HfMn3Mg8 (P3m1)

HfMn3Mg8 was derived from HfZr3Zn8 (P3m1) by replacing Zr by Mn, then replacing Zn by Mg.

The geometry is from r2SCAN (VASP, 520 eV cutoff) under symmetry constraints. Values from PBEsol (GPAW) and the machine-learned potential MACE-MPA-0 follow a separate relaxation.

Computing times, on virtual CPUs of a shared Intel Xeon server
Method | k-points | One run
r2SCAN (VASP) | 8×8×4 | not given
r2SCAN (GPAW) | 8×8×4 | 11 min on 8 CPUs
PBEsol (GPAW) | 8×8×4 | 4.6 min on 8 CPUs
MACE-MPA-0 | n/a | under 1 s on 1 CPU
PBEsol+DMFT (w2dynamics) | 8×8×4 | not given
One run is the wall time to compute the 12-atom cell from scratch, at fixed geometry with those k-points, plus any analysis of its bands, orbitals and charges, which differs between methods. DMFT's k-points and times are for primitive cells, which can have fewer atoms, and one run covers its bands and all the iterations of its loop.

A machine-learned potential finds that this structure, once disturbed, distorts and gains at least 178 meV per atom. r2SCAN tends to overstate a metal's moments. The formation energy's elemental references include antiferromagnetic fcc Mn. The density of states is a broadened average over interpolated bands, and can be 20% or more from the value at the Fermi level itself. The spins were started parallel, and another order may lie lower.

Formation energy (eV/atom): r2SCAN gives 0.279, PBEsol gives 0.508, MACE-MPA-0 gives 0.390
Spin moment per atom (μB): r2SCAN gives 0.89, PBEsol gives 0.81
Volume per atom (Å³): r2SCAN gives 20.97, PBEsol gives 19.93, MACE-MPA-0 gives 21.30
Density of states within 0.4 eV of E_F (states/eV per atom): r2SCAN gives 0.55, PBEsol gives 0.77

It has no band gap in r2SCAN, and the states at the Fermi level are mainly Mn d and Hf d. Dynamical mean-field theory (PBEsol+DMFT in w2dynamics; U = 6 eV and J = 0.76 eV on Mn d) describes the paramagnet at 600 K. Such results depend on U and J. The paramagnet is a metal whose carriers scatter strongly off the large moments of Mn, so no mass enhancement is given. It has unscreened d moments of up to 3.9 μB.

At 0 K, MACE-MPA-0 finds it unstable, with imaginary vibration at the zone centre (down to 103i cm⁻¹). In r2SCAN it is unstable against its elements.

The crystal is trigonal (P3m1). Its primitive cell in fractional coordinates:
a, b, c = 5.627, 5.627, 9.176 Å; α, β, γ = 90°, 90°, 120°
Mg 0.6667 0.3333 0.4361
Mg 0.6667 0.3333 0.9351
Mg 0.4956 0.5044 0.1839
Mg 0.4956 0.9912 0.1839
Mg 0.0088 0.5044 0.1839
Mg 0.8384 0.1616 0.686
Mg 0.8384 0.6768 0.686
Mg 0.3232 0.1616 0.686
Mn 0 0 0.3396
Mn 0.3333 0.6667 0.4882
Mn 0.3333 0.6667 0.8974
Hf 0 0 0.9983